Crystal record: Ni4MnC2Si (I4/mcm)

The starting structure is that of MnFe4B2P (I4/mcm), with Fe replaced by Ni, B replaced by C, and P replaced by Si.

Method
VASP relaxed the atoms and the lattice in PBE, with PBE PAW potentials (C, Si, Mn_pv, Ni_pv), a 520 eV cutoff, Gaussian smearing of 0.1 eV and 7×7×7 k-points along the computed cell's own vectors. The spins are collinear and spin–orbit coupling is left out, so no moment has an orbital part. An atom's moment is the part within a sphere round it, so the atoms' moments needn't add up to the cell's. In a test, such moments on V to Ni lay typically 0.2 to 0.4 μB from measured ordered moments. In a test, a search of spin orders like the one below ended with antiparallel spins for three in four known antiferromagnets, and with parallel ones for seven in eight ferromagnets.

Computing times, on virtual CPUs of a shared server
Method | k-points | Work | Runs | Total CPU time
PBE (VASP) | 7×7×7 | 1 cell of 16 atoms, relaxed | 4 | 1.8 h
A total includes any relaxation, mostly from another method's geometry, and further runs for band edges, spin states, other properties or references, whose cells and meshes can differ.

A machine-learned potential finds that the relaxed structure, once disturbed, distorts and gains about 154 meV per atom or more. The PBE formation energy is against the pure elements, each relaxed by the same method, and has no fitted corrections. In a test on known compounds, such values lay typically 0.05 eV per atom from measured enthalpies, and over 0.18 in one case of ten.

Results
Net spin moment of the 16-atom cell: PBE gives 6.22 μB
Formation energy: PBE gives 0.140 eV/atom
Volume: PBE gives 9.75 Å³ per atom

In PBE the state given has parallel spins, and no gap or one of under 0.1 eV. Its spins started with sizes of 4 μB on Mn and 1.5 μB on Ni. The crystal was first relaxed from a start with parallel spins, and one other pattern of signs was then tried at that geometry. The first state is the one given. The other had antiparallel spins that cancel, and lay 66 meV per atom of Mn above it. An order that wasn't tried may lie lower. The relaxation kept the symmetry of the atoms and their starting spins. Any distortions of under 0.02 Å were then averaged out.

As the formation energy is positive, the crystal is unstable against its elements in this method.

Structure
The crystal is tetragonal, I4/mcm (No. 140), with a = 5.168 Å, c = 11.681 Å. These and the sites are of the conventional cell, and the computed one has 16 atoms.

Element | Site | Position | Spin moment in PBE (μB)
C | 8h | 0.0988, 0.4012, 0 | −0.03
Si | 4a | 0, 0, 1/4 | −0.01
Mn | 4c | 0, 0, 0 | 2.58
Ni | 16l | 0.3278, 0.1722, 0.1460 | 0.14